Relaxed structures: Zr3Sn

Films of Zr3Sn with (001) faces were cut to different thicknesses. Each has the bulk's composition, and bare surfaces. The in-plane lattice was held at the bulk's, and all atoms relaxed.

Zr3Sn (Cmcm), relaxed in r2SCAN:
{"group": "Cmcm", "cell": {"a": 6.702, "b": 10.299, "c": 5.181}, "sites": [["Sn", "4c", 0, 0.3308, 0.25], ["Zr", "4c", 0, 0.1313, 0.75], ["Zr", "8g", 0.2269, 0.4034, 0.75]]}

The (001) surface of Zr3Sn (Cmcm), 5.1 Å film, relaxed in r2SCAN:
8
Lattice="6.1437 0.0409 0 -2.524 5.6014 0 0 0 15.5713" pbc="T T F"
Sn 3.228 1.911 6.241
Zr -1.165 4.729 6.428
Zr 0.076 2.043 6.769
Zr 1.794 4.722 6.769
Zr 1.826 0.921 8.802
Zr 3.544 3.599 8.802
Zr 4.784 0.913 9.143
Sn 0.391 3.731 9.33

The (001) surface of Zr3Sn (Cmcm), 5.1 Å film, relaxed in PBEsol:
8
Lattice="6.0697 0.0002 0 -2.5301 5.5172 0 0 0 15.5713" pbc="T T F"
Sn 3.164 1.864 6.231
Zr -1.173 4.646 6.383
Zr 0.05 1.989 6.793
Zr 1.753 4.643 6.793
Zr 1.787 0.875 8.778
Zr 3.489 3.529 8.778
Zr 4.712 0.871 9.189
Sn 0.375 3.653 9.34

The (001) surface of Zr3Sn (Cmcm), 7.7 Å film, relaxed in r2SCAN:
12
Lattice="6.1437 0.0409 0 -2.524 5.6014 0 0 0 18.1426" pbc="T T F"
Sn 3.186 1.938 6.316
Zr 0.093 2.029 6.577
Zr 1.814 4.712 6.577
Zr -1.251 4.785 6.59
Zr 4.99 0.781 9.071
Zr 1.818 1.002 9.071
Zr 3.467 3.573 9.071
Sn 0.358 3.752 9.071
Zr 0.093 2.029 11.565
Zr 1.814 4.712 11.565
Zr -1.251 4.785 11.552
Sn 3.186 1.938 11.827

The (001) surface of Zr3Sn (Cmcm), 7.7 Å film, relaxed in PBEsol:
12
Lattice="6.0697 0.0002 0 -2.5301 5.5172 0 0 0 18.1426" pbc="T T F"
Sn 3.129 1.887 6.316
Zr 0.076 1.985 6.612
Zr 1.767 4.621 6.612
Zr -1.251 4.697 6.604
Zr 4.907 0.746 9.071
Zr 1.775 0.958 9.071
Zr 3.409 3.505 9.071
Sn 0.335 3.679 9.071
Zr 0.076 1.985 11.53
Zr 1.767 4.621 11.53
Zr -1.251 4.697 11.539
Sn 3.129 1.887 11.826

The (001) surface of Zr3Sn (Cmcm), 10.3 Å film, relaxed in r2SCAN:
16
Lattice="6.1437 0.0409 0 -2.524 5.6014 0 0 0 20.714" pbc="T T F"
Sn 3.268 1.886 6.285
Zr 0.169 2.022 6.624
Zr 1.852 4.646 6.624
Zr -1.144 4.716 6.589
Zr 1.849 0.964 8.988
Zr 3.514 3.559 8.988
Zr 4.99 0.781 9.076
Sn 0.391 3.731 9.129
Sn 3.229 1.911 11.585
Zr -1.37 4.861 11.638
Zr 0.106 2.083 11.726
Zr 1.77 4.678 11.726
Zr 4.764 0.926 14.125
Zr 1.767 0.996 14.09
Zr 3.451 3.621 14.09
Sn 0.352 3.756 14.429

The (001) surface of Zr3Sn (Cmcm), 10.3 Å film, relaxed in PBEsol:
16
Lattice="6.0697 0.0002 0 -2.5301 5.5172 0 0 0 20.714" pbc="T T F"
Sn 3.213 1.833 6.295
Zr -1.142 4.627 6.62
Zr 0.153 1.975 6.665
Zr 1.808 4.555 6.665
Zr 1.809 0.913 8.984
Zr 3.464 3.492 8.984
Zr 4.903 0.749 9.089
Sn 0.38 3.65 9.156
Sn 3.16 1.867 11.558
Zr -1.363 4.769 11.625
Zr 0.076 2.026 11.73
Zr 1.73 4.604 11.73
Zr 1.731 0.963 14.049
Zr 3.386 3.542 14.049
Zr 4.682 0.891 14.094
Sn 0.327 3.684 14.419
